Sc4AsSe4 (I4/m)

The starting structure is a calculated one from the Alexandria database (agm006044152).

How was it computed?
The geometry is from r2SCAN (500 eV cutoff) under symmetry constraints. Values from the hybrid HSE06, PBEsol and the machine-learned potential PET-OMAD-S follow a separate relaxation.

Computing times, on virtual CPUs of a shared AMD EPYC server
Method | k-points | One run
r2SCAN | 7×7×7 | 62 s on 1 CPU
PBEsol | 7×7×7 | 47 s on 1 CPU
r2SCAN+SOC | 7×7×7 | 2.5 min on 2 CPUs
HSE06 | 7×7×7 | 44 s on 12 CPUs
HISS | 7×7×7 | 57 s on 12 CPUs
PET-OMAD-S | n/a | under 1 s on 1 CPU
One run is the wall time to compute the 9-atom cell from scratch, at fixed geometry with those k-points, plus any analysis of its bands, orbitals and charges, which differs between methods.

HSE06 tends to make a metal's bands too wide and its moments too large, so a GGA is often nearer to measurement. The density of states is a broadened average over interpolated bands, and can be 20% or more from the value at the Fermi level itself.

Where are the atoms?
data_Sc4AsSe4
_symmetry_space_group_name_H-M 'I4/m'
_symmetry_Int_Tables_number 87
_cell_length_a 8.59
_cell_length_b 8.59
_cell_length_c 5.478
_cell_angle_alpha 90
_cell_angle_beta 90
_cell_angle_gamma 90
loop_
_atom_site_label
_atom_site_fract_x
_atom_site_fract_y
_atom_site_fract_z
Sc1 0.0974 0.2881 0
As1 0 0 0
Se1 0.4013 0.1971 0

What is known of its stability?
At 0 K, PBEsol finds no imaginary vibration at the zone centre.

What does the calculation predict?
Property | r2SCAN | HSE06 | PBEsol | PET-OMAD-S
Formation energy (eV/atom) | −1.829 | −1.785 | −1.618 | −1.618
Volume per atom (Å³) | 22.46 | 22.26 | 21.49 | 21.56
Bulk modulus (GPa) | 67 | n/a | 68 | 64
Density of states within 0.4 eV of E_F (states/eV per atom) | 0.33 | 0.26 | 0.30 | n/a
Shear modulus (GPa) | 46 | n/a | 46 | 42
Debye temperature from elasticity (K) | 367 | n/a | 364 | 349

It has no band gap in r2SCAN, and the states at the Fermi level are mainly Sc d. It has none in HSE06 or HISS either.